Triclinic SnB2ZrS3O3 from first principles

SnB2ZrS3O3 was derived from PbB2ZrO6 (R-3) by replacing 50% of the O by S in an ordered pattern, then replacing Pb by Sn.

Structure relaxed by r2SCAN in a DFT program. Relaxed separately: the hybrid HSE06 and PBEsol.

Computing times, on virtual CPUs of a shared AMD EPYC server
Method | k-points | One run
r2SCAN | 6×6×6 | 2.7 min on 1 CPU
PBEsol | 6×6×6 | 94 s on 1 CPU
r2SCAN+rVV10 | 6×6×6 | 68 s on 1 CPU
HSE06 | 3×3×3 | 63 s on 1 CPU
PBE0-1/3 | 3×3×3 | 74 s on 1 CPU
One run is the wall time to compute the 10-atom cell from scratch, at fixed geometry with those k-points, plus any analysis of its bands, orbitals and charges, which differs between methods. Semilocal runs correct the energies, forces and stresses of HSE06 and PBE0-1/3 for a coarse k-mesh, and a single run's time leaves them out.

The formation energy's elemental references include the S8 molecule. The HSE06 k-mesh is coarse, which can put its gap about 0.05 eV off.

Triclinic, P1 (No. 1), with a = 5.532 Å, b = 5.726 Å, c = 6.926 Å, α = 70.5°, β = 88.9°, γ = 61.8°
B (0.238, 0.552, 0.707), (0.797, 0.475, 0.303)
S (0.910, 0.572, 0.777), (0.524, 0.188, 0.752), (0.621, 0.322, 0.193)
O (0.077, 0.328, 0.348), (0.629, 0.727, 0.323), (0.269, 0.780, 0.640)
Zr (0.457, 0.993, 0.476)
Sn (0.978, 0.062, 0.980)

Zr has 3 O at 2.00 to 2.02 Å; Sn has 3 S at 2.62 to 2.65 Å.

Property | r2SCAN | HSE06 | PBEsol
Band gap (eV) | 2.33 | 2.91 | 2.00
Formation energy (eV/atom) | −1.738 | −1.661 | −1.609
Volume per atom (Å³) | 17.96 | 18.26 | 17.40
Mean static permittivity | 12.1 | n/a | 14.2
Bulk modulus (GPa) | n/a | 39 | 29
Harmonic-mean electron mass (m_e) | 1.830 | 1.910 | 1.400

In r2SCAN the gap is indirect; the valence edge is mainly S p and Sn s; the conduction edge is mainly Zr d and B p. PBE0-1/3 typically makes a semiconductor's gap 1.1 eV too wide. The hybrid PBE0-1/3 in a DFT program disagrees on the band gap, giving 4.21 eV.

At 0 K, r2SCAN finds no imaginary vibration at the zone centre.